Relaxed structures: TaPt3S2Se6

Biaxial strain was applied to TaPt3S2Se6 in the (010) plane. Positive strain is tensile. Indices refer to the conventional cell of the ordered crystal (Pm). The atoms and the rest of the lattice relaxed, so that the only stress is the imposed one.

TaPt3S2Se6 (Pm), -2% biaxial strain in the (010) plane, relaxed in PBE+D3(BJ):
{"group": "Pm", "cell": {"a": 8.064, "b": 3.648, "c": 8.095, "beta": 97.86}, "sites": [["Pt", "1a", 0.4935, 0, 0.4967], ["Pt", "1b", 0.2045, 0.5, 0.7578], ["Pt", "1b", 0.7644, 0.5, 0.2556], ["S", "1a", 0.0073, 0, 0.6852], ["S", "1b", 0.693, 0.5, 0.5364], ["Se", "1a", 0.4244, 0, 0.7896], ["Se", "1a", 0.5567, 0, 0.2044], ["Se", "1a", 0.9773, 0, 0.2907], ["Se", "1b", 0.251, 0.5, 0.1015], ["Se", "1b", 0.2797, 0.5, 0.4498], ["Se", "1b", 0.8033, 0.5, 0.9543], ["Ta", "1a", 0.0448, 0, 0.9781]]}

TaPt3S2Se6 (Pm), -1% biaxial strain in the (010) plane, relaxed in PBE+D3(BJ):
{"group": "Pm", "cell": {"a": 8.147, "b": 3.63, "c": 8.178, "beta": 97.86}, "sites": [["Pt", "1a", 0.4923, 0, 0.495], ["Pt", "1b", 0.2074, 0.5, 0.7598], ["Pt", "1b", 0.7626, 0.5, 0.254], ["S", "1a", 0.0113, 0, 0.6891], ["S", "1b", 0.6909, 0.5, 0.5324], ["Se", "1a", 0.4254, 0, 0.7872], ["Se", "1a", 0.5553, 0, 0.2045], ["Se", "1a", 0.9749, 0, 0.2896], ["Se", "1b", 0.25, 0.5, 0.1023], ["Se", "1b", 0.2795, 0.5, 0.4507], ["Se", "1b", 0.8051, 0.5, 0.956], ["Ta", "1a", 0.0454, 0, 0.9794]]}

TaPt3S2Se6 (Pm), +1% biaxial strain in the (010) plane, relaxed in PBE+D3(BJ):
{"group": "Pm", "cell": {"a": 8.311, "b": 3.597, "c": 8.343, "beta": 97.86}, "sites": [["Pt", "1a", 0.4901, 0, 0.4918], ["Pt", "1b", 0.2119, 0.5, 0.7628], ["Pt", "1b", 0.7595, 0.5, 0.2513], ["S", "1a", 0.0178, 0, 0.6968], ["S", "1b", 0.6869, 0.5, 0.5251], ["Se", "1a", 0.4264, 0, 0.7821], ["Se", "1a", 0.5534, 0, 0.2051], ["Se", "1a", 0.9705, 0, 0.2872], ["Se", "1b", 0.2482, 0.5, 0.1038], ["Se", "1b", 0.2795, 0.5, 0.452], ["Se", "1b", 0.809, 0.5, 0.9601], ["Ta", "1a", 0.0469, 0, 0.982]]}

TaPt3S2Se6 (Pm), +2% biaxial strain in the (010) plane, relaxed in PBE+D3(BJ):
{"group": "Pm", "cell": {"a": 8.394, "b": 3.582, "c": 8.426, "beta": 97.86}, "sites": [["Pt", "1a", 0.4891, 0, 0.4902], ["Pt", "1b", 0.2136, 0.5, 0.7637], ["Pt", "1b", 0.7584, 0.5, 0.2503], ["S", "1a", 0.0205, 0, 0.7007], ["S", "1b", 0.6849, 0.5, 0.5218], ["Se", "1a", 0.4262, 0, 0.7794], ["Se", "1a", 0.5528, 0, 0.2056], ["Se", "1a", 0.9686, 0, 0.2862], ["Se", "1b", 0.2474, 0.5, 0.1044], ["Se", "1b", 0.2796, 0.5, 0.4521], ["Se", "1b", 0.8111, 0.5, 0.9623], ["Ta", "1a", 0.0476, 0, 0.9834]]}

TaPt3S2Se6 (Pm), +2% biaxial strain in the (010) plane, other dimensions held, relaxed in PBE+D3(BJ):
{"group": "Pm", "cell": {"a": 8.394, "b": 3.613, "c": 8.426, "beta": 97.86}, "sites": [["Pt", "1a", 0.4885, 0, 0.4897], ["Pt", "1b", 0.2139, 0.5, 0.764], ["Pt", "1b", 0.7581, 0.5, 0.2502], ["S", "1a", 0.0218, 0, 0.7016], ["S", "1b", 0.6833, 0.5, 0.5212], ["Se", "1a", 0.4252, 0, 0.7787], ["Se", "1a", 0.5538, 0, 0.2055], ["Se", "1a", 0.9672, 0, 0.2862], ["Se", "1b", 0.2472, 0.5, 0.1042], ["Se", "1b", 0.2803, 0.5, 0.452], ["Se", "1b", 0.8124, 0.5, 0.9627], ["Ta", "1a", 0.0482, 0, 0.9841]]}
